Computed properties of HfZrPtSe3STe2 (Cm)

HfZrPtSe3STe2 was derived from Hf2PtSe4Te2 (Cm; itself made from HfSe2 by substitution) by replacing 25% of the Se by S in an ordered pattern, then replacing 50% of the Hf by Zr in an ordered pattern.

The geometry is from r2SCAN+D3(BJ) (our DFT code, 500 eV cutoff) under symmetry constraints. Single-point runs followed with the hybrid HSE06+D3(BJ) (VASP). Values from rVV10 (our DFT code) follow a separate relaxation.

Computing times, on virtual CPUs of a shared Intel Xeon server
Method | k-points | One run
r2SCAN+D3(BJ) (our DFT code) | 6×4×6 | 5 min on 2 CPUs
rVV10 (our DFT code) | 6×4×6 | 2.5 min on 2 CPUs
r2SCAN (VASP) | 6×4×6 | not given
HSE06+D3(BJ) (VASP) | 4×2×4 | not given
HSE03 (VASP) | 4×2×4 | not given
One run is the wall time to compute the 9-atom cell from scratch, at fixed geometry with those k-points, plus any analysis of its bands, orbitals and charges, which differs between methods.

Spin-orbit coupling is left out of the properties listed below, though the crystal holds Pt and Te. The formation energy's elemental references include the S8 molecule.

The crystal is monoclinic (Cm). Its primitive cell in POSCAR format:
HfZrPtSe3STe2
1.0
0.7433 -3.7284 0
0.1967 0.0392 -6.2891
8.9332 3.7192 -0.0022
S Se Te Zr Hf Pt
1 3 2 1 1 1
Direct
0.446 0.2207 0.8919
0.8945 0.7094 0.7889
0.2202 0.7503 0.4405
0.5468 0.7957 0.0936
0.7833 0.2754 0.5666
0.0976 0.276 0.1953
0.35 0.9698 0.7
0.6713 0.9974 0.3426
0.9902 0.0052 0.9805

Property | Method and value
Band gap (eV) | r2SCAN+D3(BJ) gives 0.33, HSE06+D3(BJ) gives 0.74, rVV10 gives 0.18
Formation energy (eV/atom) | r2SCAN+D3(BJ) gives −1.009, rVV10 gives −0.834
Volume per atom (Å³) | r2SCAN+D3(BJ) gives 25.21, rVV10 gives 25.91
Bulk modulus (GPa) | rVV10 gives 34
Harmonic-mean hole mass (m_e) | r2SCAN+D3(BJ) gives 0.31
Shear modulus (GPa) | rVV10 gives 20

In r2SCAN+D3(BJ) the gap is indirect.

At 0 K, r2SCAN+D3(BJ) finds no imaginary vibration at the zone centre.